Relaxed structures: SnGe6SeTe6

A uniaxial stress strained SnGe6SeTe6 along [100]. Positive strain is tensile. Indices refer to the conventional cell of the ordered crystal (Cm). The atoms and the rest of the lattice relaxed, so that the only stress is the imposed one.

SnGe6SeTe6 (Cm), +1.5% uniaxial strain along [100], relaxed in PBE (VASP) (doubtful):
{"group": "Cm", "cell": {"a": 7.803, "b": 4.229, "c": 24.451, "beta": 98.24}, "sites": [["Ge", "2a", 0.0085, 0, 0.0063], ["Ge", "2a", 0.0733, 0.5, 0.703], ["Ge", "2a", 0.1624, 0, 0.434], ["Ge", "2a", 0.228, 0.5, 0.1485], ["Ge", "2a", 0.3654, 0.5, 0.5604], ["Ge", "2a", 0.4439, 0, 0.2908], ["Se", "2a", 0.4559, 0, 0.5017], ["Sn", "2a", 0.2772, 0, 0.8545], ["Te", "2a", 0.0416, 0, 0.223], ["Te", "2a", 0.1086, 0.5, 0.9387], ["Te", "2a", 0.1757, 0, 0.6359], ["Te", "2a", 0.2562, 0.5, 0.3657], ["Te", "2a", 0.3252, 0, 0.0805], ["Te", "2a", 0.3892, 0.5, 0.7778]]}

SnGe6SeTe6 (Cm), +3% uniaxial strain along [100], relaxed in PBE (VASP) (doubtful):
{"group": "Cm", "cell": {"a": 7.919, "b": 4.224, "c": 24.391, "beta": 98.68}, "sites": [["Ge", "2a", 0.0099, 0, 0.0063], ["Ge", "2a", 0.076, 0.5, 0.7032], ["Ge", "2a", 0.1637, 0, 0.4341], ["Ge", "2a", 0.2294, 0.5, 0.1485], ["Ge", "2a", 0.3673, 0.5, 0.5605], ["Ge", "2a", 0.445, 0, 0.2909], ["Se", "2a", 0.4542, 0, 0.5016], ["Sn", "2a", 0.2783, 0, 0.8545], ["Te", "2a", 0.0399, 0, 0.223], ["Te", "2a", 0.1065, 0.5, 0.9385], ["Te", "2a", 0.1748, 0, 0.6359], ["Te", "2a", 0.2545, 0.5, 0.3656], ["Te", "2a", 0.3231, 0, 0.0804], ["Te", "2a", 0.3884, 0.5, 0.778]]}

SnGe6SeTe6 (Cm), +4.5% uniaxial strain along [100], relaxed in PBE (VASP):
{"group": "Cm", "cell": {"a": 8.034, "b": 4.218, "c": 24.34, "beta": 99.09}, "sites": [["Ge", "2a", 0.0112, 0, 0.0063], ["Ge", "2a", 0.0783, 0.5, 0.7033], ["Ge", "2a", 0.165, 0, 0.4342], ["Ge", "2a", 0.2306, 0.5, 0.1485], ["Ge", "2a", 0.3689, 0.5, 0.5606], ["Ge", "2a", 0.4462, 0, 0.291], ["Se", "2a", 0.4527, 0, 0.5016], ["Sn", "2a", 0.2791, 0, 0.8545], ["Te", "2a", 0.0383, 0, 0.2229], ["Te", "2a", 0.1047, 0.5, 0.9383], ["Te", "2a", 0.1739, 0, 0.6359], ["Te", "2a", 0.2532, 0.5, 0.3655], ["Te", "2a", 0.3215, 0, 0.0803], ["Te", "2a", 0.3875, 0.5, 0.7781]]}

SnGe6SeTe6 (Cm), +4.5% uniaxial strain along [100], other dimensions held, relaxed in PBE (VASP):
{"group": "Cm", "cell": {"a": 8.034, "b": 4.235, "c": 24.529, "beta": 98.12}, "sites": [["Ge", "2a", 0.0122, 0, 0.0067], ["Ge", "2a", 0.0799, 0.5, 0.7036], ["Ge", "2a", 0.1659, 0, 0.4346], ["Ge", "2a", 0.2316, 0.5, 0.1491], ["Ge", "2a", 0.3705, 0.5, 0.561], ["Ge", "2a", 0.4471, 0, 0.2914], ["Se", "2a", 0.4517, 0, 0.5011], ["Sn", "2a", 0.2796, 0, 0.8547], ["Te", "2a", 0.0372, 0, 0.2226], ["Te", "2a", 0.1028, 0.5, 0.9379], ["Te", "2a", 0.1737, 0, 0.6355], ["Te", "2a", 0.252, 0.5, 0.3652], ["Te", "2a", 0.3201, 0, 0.08], ["Te", "2a", 0.3868, 0.5, 0.7777]]}
